Monoclinic Ag2Na3H5 from first principles

Ag2Na3H5 was built from K2Na3H5 (C2/m) by replacing K by Ag.

Method
r2SCAN: meta-GGA DFT (our DFT code), gave the structure
G0W0@r2SCAN: many-body GW (VASP), at the r2SCAN geometry

Computing times, on virtual CPUs of a shared AMD EPYC server
Method | k-points | One run
r2SCAN (our DFT code) | 7×7×7 | 86 s on 1 CPU
DD-RSH-CAM (our DFT code) | 4×4×4 | 60 s on 2 CPUs
HSE06 (our DFT code) | 5×5×5 | 50 s on 2 CPUs
G0W0@r2SCAN (VASP) | 4×4×4 | not given
One run is the wall time to compute the 10-atom cell from scratch, at fixed geometry with those k-points, plus any analysis of its bands, orbitals and charges, which differs between methods. One run of DD-RSH-CAM (our DFT code) leaves out the run for its permittivity. Semilocal runs correct the energies, forces and stresses of HSE06 (our DFT code) for a coarse k-mesh, and a single run's time leaves them out.

An atom moved by 1.4 Å as the cell relaxed, so its bonds may not be those that it was built with. The cell's proportions changed by 68% as it relaxed. A machine-learned potential finds that this structure, once disturbed, distorts and gains at least 168 meV per atom. The G0W0@r2SCAN gap is rough, as its basis and k-mesh aren't fully converged.

Structure
The crystal is monoclinic (C2/m). Its primitive cell in fractional coordinates:
a, b, c = 3.2, 5.714, 10.153 Å; α, β, γ = 70.01°, 99.07°, 106.26°
H 0.5 0.5 0.5
H 0.8344 0.8761 0.7928
H 0.1656 0.1239 0.2072
H 0.624 0.323 0.925
H 0.376 0.677 0.075
Na 0 0 0
Na 0.5554 0.7873 0.3236
Na 0.4446 0.2127 0.6764
Ag 0.7235 0.3302 0.1167
Ag 0.2765 0.6698 0.8833

Properties
Property | Method and value
Band gap (eV) | r2SCAN gives 1.84, G0W0@r2SCAN gives 2.60
Formation energy (eV/atom) | r2SCAN gives 0.106
Volume per atom (Å³) | r2SCAN gives 16.71

In r2SCAN the gap is indirect; the valence edge is mainly H s and Ag d; the conduction edge is mainly Na p and Ag p. In VASP, PBEsol gives a volume per atom of 16.21 Å³ (while in our DFT code it gives 16.69 Å³). Local-orbital PBEsol in the program SIESTA disagrees on the band gap, giving 1.00 eV. PBEsol in our DFT code disagrees on the band gap, giving 1.02 eV.

Stability
At 0 K, r2SCAN finds it unstable, with imaginary vibration at the zone centre (down to 508i cm⁻¹). In r2SCAN it is unstable against its elements.